Relaxed structures: VMo4

Films of VMo4 with (010) faces were cut to different thicknesses. Each has the bulk's composition, and bare surfaces. Indices refer to the conventional cell of the ordered crystal (C2/m). On the cubic axes of the simpler crystal in which V and Mo aren't told apart, (010) is of the type {110}. The in-plane lattice was held at the bulk's, and all atoms relaxed.

VMo4 (C2/m), relaxed in PBEsol:
{"group": "C2/m", "cell": {"a": 12.747, "b": 4.371, "c": 2.69, "beta": 98.01}, "sites": [["Mo", "4i", 0.0985, 0.5, 0.3996], ["Mo", "4i", 0.198, 0, 0.7972], ["V", "2a", 0, 0, 0]]}

The (010) surface of VMo4 (C2/m), 4.4 Å film, relaxed in r2SCAN:
10
Lattice="12.7388 0.0022 0 -0.195 2.7015 0 0 0 15.1856" pbc="T T F"
Mo 3.84 0.264 6.603
Mo 11.408 0.797 6.553
Mo 1.136 1.907 6.553
Mo 8.704 2.44 6.603
V 6.272 1.352 6.721
V 0 0 8.465
Mo 7.603 0.557 8.633
Mo 2.432 1.088 8.582
Mo 10.111 1.616 8.582
Mo 4.941 2.147 8.633

The (010) surface of VMo4 (C2/m), 4.4 Å film, relaxed in PBEsol:
10
Lattice="12.6558 0 0 -0.1942 2.6825 0 0 0 15.1856" pbc="T T F"
Mo 3.811 0.262 6.605
Mo 11.334 0.788 6.559
Mo 1.127 1.895 6.559
Mo 8.65 2.42 6.605
V 6.231 1.341 6.719
V 0 0 8.466
Mo 7.552 0.554 8.627
Mo 2.419 1.079 8.58
Mo 10.042 1.604 8.58
Mo 4.909 2.129 8.627

The (010) surface of VMo4 (C2/m), 6.6 Å film, relaxed in r2SCAN:
15
Lattice="12.7388 0.0022 0 -0.195 2.7015 0 0 0 17.3712" pbc="T T F"
Mo 3.852 0.251 6.535
Mo 8.692 2.453 6.535
Mo 11.411 0.8 6.57
V 6.272 1.352 6.585
Mo 1.132 1.904 6.57
V 0 0 8.686
Mo 7.6 0.545 8.686
Mo 2.437 1.084 8.686
Mo 10.107 1.62 8.686
Mo 4.944 2.158 8.686
Mo 3.852 0.251 10.836
Mo 11.411 0.8 10.801
V 6.272 1.352 10.787
Mo 1.132 1.904 10.801
Mo 8.692 2.453 10.836

The (010) surface of VMo4 (C2/m), 6.6 Å film, relaxed in PBEsol:
15
Lattice="12.6558 0 0 -0.1942 2.6825 0 0 0 17.3712" pbc="T T F"
Mo 3.817 0.249 6.55
Mo 8.644 2.433 6.55
Mo 11.338 0.785 6.578
V 6.231 1.341 6.603
Mo 1.123 1.898 6.578
V 0 0 8.686
Mo 7.549 0.546 8.686
Mo 2.421 1.073 8.686
Mo 10.04 1.61 8.686
Mo 4.913 2.136 8.686
Mo 3.817 0.249 10.821
Mo 11.338 0.785 10.793
V 6.231 1.341 10.768
Mo 1.123 1.898 10.793
Mo 8.644 2.433 10.821

The (010) surface of VMo4 (C2/m), 8.7 Å film, relaxed in r2SCAN:
20
Lattice="12.7388 0.0022 0 -0.195 2.7015 0 0 0 19.5567" pbc="T T F"
Mo 3.848 0.271 6.539
Mo 8.695 2.433 6.539
Mo 11.421 0.801 6.561
V 6.272 1.352 6.626
Mo 1.123 1.903 6.561
V 0 0 8.642
Mo 7.588 0.543 8.692
Mo 2.452 1.083 8.662
Mo 10.092 1.62 8.662
Mo 4.955 2.161 8.692
Mo 3.82 0.268 10.895
Mo 11.422 0.811 10.864
V 6.272 1.352 10.915
Mo 1.122 1.892 10.864
Mo 8.724 2.435 10.895
V 0 0 12.931
Mo 7.59 0.553 12.995
Mo 2.423 1.081 13.018
Mo 10.12 1.622 13.018
Mo 4.954 2.15 12.995

The (010) surface of VMo4 (C2/m), 8.7 Å film, relaxed in PBEsol:
20
Lattice="12.6558 0 0 -0.1942 2.6825 0 0 0 19.5567" pbc="T T F"
Mo 3.819 0.27 6.559
Mo 11.343 0.789 6.579
V 6.231 1.341 6.644
Mo 1.119 1.894 6.579
Mo 8.643 2.413 6.559
V 0 0 8.653
Mo 7.538 0.541 8.7
Mo 2.435 1.075 8.672
Mo 10.026 1.607 8.672
Mo 4.923 2.142 8.7
Mo 3.796 0.266 10.885
Mo 11.348 0.801 10.857
V 6.231 1.341 10.903
Mo 1.113 1.882 10.857
Mo 8.666 2.417 10.885
V 0 0 12.913
Mo 7.544 0.552 12.978
Mo 2.412 1.071 12.998
Mo 10.049 1.611 12.998
Mo 4.918 2.13 12.978
